RbCN (R3m)

This crystal was derived from KCN (Cm) by replacing K by Rb.

Method
VASP relaxed the cell in HSE06, with PBE PAW potentials (C, N, Rb_sv), a 520 eV cutoff, Gaussian smearing of 0.02 eV, 25% exact exchange screened at 0.2 1/Å, and energies, forces and stresses corrected to twice the k-points along each axis by r2SCAN's change. That geometry also served for RPA@r2SCAN (VASP). A copy was also relaxed with r2SCAN (VASP).

Computing times, on virtual CPUs of a shared Intel Xeon server
Method | k-points | One run
HSE06 (VASP) | 4×4×4 | not given
r2SCAN (VASP) | 7×7×7 | not given
SCAN (GPAW) | 7×7×7 | 4.8 min on 2 CPUs
HSE12 (VASP) | 4×4×4 | not given
RPA@r2SCAN (VASP) | n/a | not given
HSE06+BSE (VASP) | 8×8×8 | not given
One run is the wall time to compute the 3-atom cell from scratch, at fixed geometry with those k-points, plus any analysis of its bands, orbitals and charges, which differs between methods. Semilocal runs correct the energies, forces and stresses of HSE06 (VASP) for a coarse k-mesh, and a single run's time leaves them out. The time of a method with +BSE in its name includes its semilocal bands and screening, but not the run whose gap it borrows. The RPA's time for a cell covers about twenty starts of its program, on the primitive cell and several k-meshes, which count as one run.

The formation energy's elemental references include diamond-cubic C. The RPA's numerical error is about 5 meV per atom in a crystal with a clear gap and 15 in one without, or at times three times that, so it doesn't resolve smaller differences. The HSE06 k-mesh is coarse, which can put its gap about 0.05 eV off.

Structure
The crystal is trigonal (R3m). Its primitive cell in extended XYZ format, in Å:
3
Lattice="2.9626 -2.8083 -0.0692 2.9626 2.8083 -0.0692 -0.2072 0 4.0774" pbc="T T T"
C 3.213 0 1.608
N 2.248 0 2.272
Rb 5.673 0 3.852

Stability
At 0 K, the machine-learned potential PET-OMat-S finds almost no stiffness against one strain.

Properties
Band gap (eV): HSE06 gives 6.65, r2SCAN gives 5.41
Formation energy (eV/atom): HSE06 gives −0.274, r2SCAN gives −0.412, RPA@r2SCAN gives −0.414
Volume per atom (Å³): HSE06 gives 22.59, r2SCAN gives 21.74
Harmonic-mean electron mass (m_e): HSE06 gives 0.832, r2SCAN gives 0.854
Harmonic-mean hole mass (m_e): HSE06 gives 2.68, r2SCAN gives 2.66

In HSE06 the gap is indirect; the valence edge is mainly C p and N p; the conduction edge is mainly C p, Rb d and N p. Excitons were added by the Bethe-Salpeter equation (HSE06+BSE, in VASP), on PBEsol bands moved rigidly to the gap of HSE06. In tests, such excitons' binding energies lay up to 35% above those of published calculations. The ions are held still. In a polar crystal their screening weakens the real binding, at times severalfold if it is well under 1 eV. The equation's k-mesh and limited bands can put its refractive index 5% off, or 10% near the absorption edge. HSE06's gap is often 1 to 3 eV too narrow in a wide-gap crystal, and about 1 eV in a thin film, which puts the excitons too low by as much, and an index up to 15% too high. In HSE06+BSE, the lowest direct exciton's binding energy is 2.69 eV, the lowest bright exciton's energy is 4.61 eV and the mean refractive index at 589 nm is 1.63. The binding energy counts from the smallest direct gap, and that exciton is bright.

Experiment
A sample of this composition has been made, with a cell that fits Cc (Rowe et al., 1984).